Tl2MnSnS4 (I-42m)

This crystal was built from Tl2MnSnTe4 (I-42m) by replacing Te by S.

How was it computed?
We optimised the atoms and lattice with plane-wave r2SCAN in our DFT code, keeping the symmetry. We then ran the hybrid HSE06 (VASP) on the result.

Computing times, on virtual CPUs of a shared Intel Xeon server
Method | k-points | One run
r2SCAN (our DFT code) | 4×3×3 | 2.1 min on 2 CPUs
r2SCAN+rVV10 (our DFT code) | 4×3×3 | 69 s on 2 CPUs
CAM-B3LYP (our DFT code) | 3×2×2 | 2.8 min on 2 CPUs
HSE06 (VASP) | 2×2×2 | not given
PBEsol+DMFT (w2dynamics) | 6×6×6 | not given
One run is the wall time to compute the 16-atom cell from scratch, at fixed geometry with those k-points, plus any analysis of its bands, orbitals and charges, which differs between methods. Semilocal runs correct the energies, forces and stresses of CAM-B3LYP (our DFT code) for a coarse k-mesh, and a single run's time leaves them out. DMFT's k-points and times are for primitive cells, which can have fewer atoms, and one run covers its bands and all the iterations of its loop.

Spin-orbit coupling is left out of the properties listed below, though the crystal holds Tl. The formation energy's elemental references include antiferromagnetic fcc Mn and the S8 molecule. Bulk Tl2MnSnS4 was computed with one antiparallel order, which can lower its symmetry. At its relaxed geometry under PBEsol, the parallel order ends about 30 meV per magnetic atom higher, and no other order was tried.

Where are the atoms?
The crystal is tetragonal (I-42m). Its 16-atom cell in extended XYZ format, in Å:
16
Lattice="0 0 -6.5453 7.8916 0 0 0 -7.8916 0" pbc="T T T"
Mn 0 0 0
Mn 3.946 -3.946 -3.273
Sn 0 0 -3.273
Sn 3.946 -3.946 0
S 6.609 -6.609 -4.872
S 1.282 -6.609 -1.674
S 1.282 -1.282 -4.872
S 2.664 -5.228 -4.946
S 2.664 -2.664 -1.599
S 5.228 -2.664 -4.946
S 5.228 -5.228 -1.599
S 6.609 -1.282 -1.674
Tl 3.946 0 0
Tl 0 -3.946 0
Tl 0 -3.946 -3.273
Tl 3.946 0 -3.273

What does the calculation predict?
Property | Method and value
Band gap (eV) | r2SCAN gives 1.15, HSE06 gives 1.46
Formation energy (eV/atom) | r2SCAN gives −0.666
Volume per atom (Å³) | r2SCAN gives 25.48

In r2SCAN the gap is direct; the valence edge is mainly S p and Tl s; the conduction edge is mainly Tl p. CAM-B3LYP typically makes a semiconductor's gap 2.5 eV too wide. The hybrid CAM-B3LYP in our DFT code disagrees on the band gap, giving 4.06 eV. Local-orbital LDA in the program SIESTA disagrees on the band gap, giving 0.53 eV. Dynamical mean-field theory (PBEsol+DMFT in w2dynamics; U = 6 eV and J = 0.76 eV on Mn d; a static U of 3 eV on S p) describes the paramagnet at 600 K. Such results depend on U and J, and a gap is typically 0.6 eV off. The paramagnet is an insulator, whose states are 22% Mn d just below the gap and 1% just above. It has a gap of about 1.3 eV and unscreened d moments of up to 4.8 μB.

What is known of its stability?
At 0 K, r2SCAN finds a vibration that is very soft or unstable, though PBEsol in our DFT code finds no imaginary vibration at the zone centre.